Relaxed structures: Ru5Pt7

One point defect at a time was put into Ru5Pt7: Pt vacancy (site 1 of 7); Pt vacancy (site 4 of 7). The perfect cell has 36 atoms. Its lattice was held, and the atoms relaxed.

A neutral Pt vacancy (site 1 of 7) in Ru5Pt7 (Cm), 36-atom cell, relaxed in r2SCAN:
35
Lattice="-5.8334 -5.7695 0.0042 -5.8334 5.7695 0.0042 3.8773 0 -7.7735" pbc="T T T"
Ru -1.95 -1.935 -7.764
Pt -0.075 0 -7.762
Ru -1.95 1.935 -7.764
Pt -3.864 -3.837 -7.711
Pt -5.907 -1.873 -7.721
Pt -3.889 0 -7.703
Pt -5.907 1.873 -7.721
Pt -3.864 3.837 -7.711
Pt -1.883 -3.947 -5.713
Pt -3.957 -1.889 -5.724
Pt -0.063 -1.945 -5.748
Pt -1.977 0 -5.698
Pt 1.937 0 -5.725
Pt -3.957 1.889 -5.724
Pt -0.063 1.945 -5.748
Pt -1.883 3.947 -5.713
Pt -3.905 -3.837 -3.778
Ru -7.67 0 -3.771
Pt -3.964 0 -3.793
Pt -3.905 3.837 -3.778
Ru -5.925 -1.906 -3.724
Ru -1.889 -1.934 -3.745
Ru -0.09 0 -3.721
Ru -5.925 1.906 -3.724
Ru -1.889 1.934 -3.745
Ru -5.787 -3.827 -1.919
Pt -7.781 -1.918 -1.86
Ru -4.018 -1.916 -1.923
Ru -9.857 0 -1.884
Ru -5.792 0 -1.937
Pt -1.943 0 -1.878
Pt -7.781 1.918 -1.86
Ru -4.018 1.916 -1.923
Ru -5.787 3.827 -1.919
Ru -0.011 0 -0.055

A neutral Pt vacancy (site 1 of 7) in Ru5Pt7 (Cm), 36-atom cell, relaxed in PBEsol:
35
Lattice="-5.7982 -5.7448 0.0052 -5.7982 5.7448 0.0052 3.8552 0 -7.7299" pbc="T T T"
Pt -3.845 -3.821 -7.669
Pt -5.868 -1.869 -7.677
Ru -1.94 -1.925 -7.711
Pt -3.869 0 -7.66
Pt -0.072 0 -7.715
Pt -5.868 1.869 -7.677
Ru -1.94 1.925 -7.711
Pt -3.845 3.821 -7.669
Pt -1.878 -3.921 -5.686
Pt -3.93 -1.883 -5.691
Pt -0.061 -1.934 -5.712
Pt -1.965 0 -5.669
Pt 1.926 0 -5.695
Pt -3.93 1.883 -5.691
Pt -0.061 1.934 -5.712
Pt -1.878 3.921 -5.686
Pt -3.881 -3.822 -3.755
Ru -7.633 0 -3.752
Pt -3.936 0 -3.766
Pt -3.881 3.822 -3.755
Ru -5.881 -1.899 -3.711
Ru -1.886 -1.925 -3.73
Ru -0.081 0 -3.709
Ru -5.881 1.899 -3.711
Ru -1.886 1.925 -3.73
Ru -5.757 -3.811 -1.903
Pt -7.73 -1.911 -1.852
Ru -3.984 -1.91 -1.904
Ru -9.785 0 -1.872
Ru -5.762 0 -1.916
Pt -1.927 0 -1.87
Pt -7.73 1.911 -1.852
Ru -3.984 1.91 -1.904
Ru -5.757 3.811 -1.903
Ru -0.011 0 -0.04

A neutral Pt vacancy (site 4 of 7) in Ru5Pt7 (Cm), 36-atom cell, relaxed in r2SCAN:
35
Lattice="-5.8334 -5.7695 0.0042 -5.8334 5.7695 0.0042 3.8773 0 -7.7735" pbc="T T T"
Ru -1.956 -1.916 -7.767
Ru -1.956 1.916 -7.767
Pt -3.881 -3.846 -7.714
Pt -0.058 -3.843 -7.748
Pt -3.806 0 -7.702
Pt -0.11 0 -7.74
Pt -3.881 3.846 -7.714
Pt -0.058 3.843 -7.748
Pt -1.951 -3.837 -5.705
Pt -3.827 -1.868 -5.734
Pt -0.151 -1.835 -5.748
Pt -5.849 0 -5.738
Pt 1.895 0 -5.735
Pt -0.151 1.835 -5.748
Pt -3.827 1.868 -5.734
Pt -1.951 3.837 -5.705
Pt -3.944 -3.83 -3.791
Pt -3.871 0 -3.781
Pt -3.944 3.83 -3.791
Ru -5.912 -1.918 -3.724
Ru -1.886 -1.924 -3.738
Ru -7.714 0 -3.739
Ru -0.102 0 -3.74
Ru -5.912 1.918 -3.724
Ru -1.886 1.924 -3.738
Ru -5.787 -3.823 -1.903
Pt -7.785 -1.921 -1.876
Ru -4.014 -1.915 -1.919
Ru -9.886 0 -1.931
Ru -5.793 0 -1.897
Pt -1.927 0 -1.887
Pt -7.785 1.921 -1.876
Ru -4.014 1.915 -1.919
Ru -5.787 3.823 -1.903
Ru -11.659 0 0.005

A neutral Pt vacancy (site 4 of 7) in Ru5Pt7 (Cm), 36-atom cell, relaxed in PBEsol:
35
Lattice="-5.7982 -5.7448 0.0052 -5.7982 5.7448 0.0052 3.8552 0 -7.7299" pbc="T T T"
Pt -3.86 -3.83 -7.671
Pt -0.055 -3.827 -7.702
Ru -1.944 -1.909 -7.716
Ru -7.737 0 -7.716
Pt -3.788 0 -7.66
Pt -0.109 0 -7.692
Ru -1.944 1.909 -7.716
Pt -3.86 3.83 -7.671
Pt -0.055 3.827 -7.702
Pt -1.941 -3.821 -5.677
Pt -3.81 -1.863 -5.701
Pt -0.141 -1.834 -5.714
Pt -5.817 0 -5.704
Pt 1.887 0 -5.702
Pt -0.141 1.834 -5.714
Pt -3.81 1.863 -5.701
Pt -1.941 3.821 -5.677
Pt -3.917 -3.816 -3.765
Pt -3.848 0 -3.758
Pt -3.917 3.816 -3.765
Ru -5.868 -1.911 -3.714
Ru -1.883 -1.913 -3.722
Ru -7.676 0 -3.722
Ru -0.098 0 -3.729
Ru -5.868 1.911 -3.714
Ru -1.883 1.913 -3.722
Ru -5.757 -3.808 -1.885
Pt -7.733 -1.914 -1.868
Ru -3.979 -1.908 -1.902
Ru -9.812 0 -1.913
Ru -5.762 0 -1.883
Pt -1.914 0 -1.876
Pt -7.733 1.914 -1.868
Ru -3.979 1.908 -1.902
Ru -5.757 3.808 -1.885
